Computed properties of RhCo3Ir2 (Cm)

This crystal was derived from RhCo3Ni2 (Cm; itself made from Co by substitution) by replacing Ni by Ir.

How was it computed?
PBEsol: plane-wave DFT (VASP), gave the structure
PET-OMat-S: machine-learned potential, relaxed for itself

Computing times, on virtual CPUs of a shared server
Method | k-points | One run
PBEsol (VASP) | 10×10×11 | 3.5 min on 16 CPUs
PET-OMat-S | n/a | under 1 s on 1 CPU
One run is the wall time to compute the 6-atom cell from scratch, at fixed geometry with those k-points, plus any analysis of its bands, orbitals and charges, which differs between methods.

A machine-learned potential finds that this structure, once disturbed, distorts and gains at least 143 meV per atom. The density of states is a broadened average over interpolated bands, and can be 20% or more from the value at the Fermi level itself. The spins were started parallel, and another order may lie lower.

Where are the atoms?
The crystal is monoclinic, Cm (No. 8), with a = 7.998 Å, b = 4.667 Å, c = 4.896 Å, β = 126.0°. Its sites are Co 2a (0.557, 0, 0.602), 4b (0.374, 0.253, 0.778); Ir 2a (0.685, 0, 0.232), 2a (0.045, 0, 0.345); Rh 2a (0.215, 0, 0.015).

What does the calculation predict?
Property | PBEsol | PET-OMat-S
Formation energy (eV/atom) | 0.186 | 0.164
Spin moment per atom (μB) | 0.51 | n/a
Volume per atom (Å³) | 12.33 | 12.93
Density of states at E_F (states/eV per atom) | 1.51 | n/a

It has no band gap in PBEsol, and the states at the Fermi level are mainly Co d and Ir d. Local-orbital PW91 in the program SIESTA disagrees on the spin moment per atom, giving 0.69 μB.

What is known of its stability?
At 0 K, PET-OMat-S finds it unstable, with imaginary vibration at the zone centre (down to 37i cm⁻¹). In PBEsol it is unstable against its elements.